ZnSb2TiS6 (R3)

This crystal was derived from MgBi2TiS6 (R3; itself made from BiFeO3 by substitution) by replacing Bi by Sb, then replacing Mg by Zn.

GPAW relaxed the cell in PBEsol, with GPAW's PBE PAW data sets, plane waves to 550 eV, Gaussian smearing of 0.02 eV.

Computing times, on virtual CPUs of a shared server
Method | k-points | One run
PBEsol (GPAW) | 4×4×4 | 3 min on 2 CPUs
One run is the wall time to compute the 10-atom cell from scratch, at fixed geometry with those k-points, plus any analysis of its bands, orbitals and charges, which differs between methods.

The formation energy's elemental references include the S8 molecule. In PBEsol, the conduction edge lies off the points of symmetry and was only roughly located, which at times puts the electron mass 10% or more off. In PBEsol, the valence edge lies off the points of symmetry and was only roughly located, which at times puts the hole mass 10% or more off.

data_ZnSb2TiS6
_symmetry_space_group_name_H-M 'R3'
_symmetry_Int_Tables_number 146
_cell_length_a 6.577
_cell_length_b 6.577
_cell_length_c 16.873
_cell_angle_alpha 90
_cell_angle_beta 90
_cell_angle_gamma 120
loop_
_atom_site_label
_atom_site_fract_x
_atom_site_fract_y
_atom_site_fract_z
Zn1 0 0 0.2723
S1 0.3609 0.2987 0.2192
S2 0.0039 0.4015 0.0511
Ti1 0 0 0.7873
Sb1 0 0 0.4843
Sb2 0 0 0.9911

Ti has 6 S at 2.35 to 2.53 Å; Zn has 6 S at 2.37 to 2.74 Å; Sb has 6 S at 2.61 to 2.82 Å.

Property | PBEsol
Band gap (eV) | 0.69
Formation energy (eV/atom) | −0.630
Volume per atom (Å³) | 21.07
Harmonic-mean electron mass (m_e) | 0.660
Harmonic-mean hole mass (m_e) | 0.57

In PBEsol the gap is indirect; the valence edge is mainly S p; the conduction edge is mainly Ti d. The machine-learned potential SevenNet-l3i5 has no result, as it relaxes the crystal to another structure.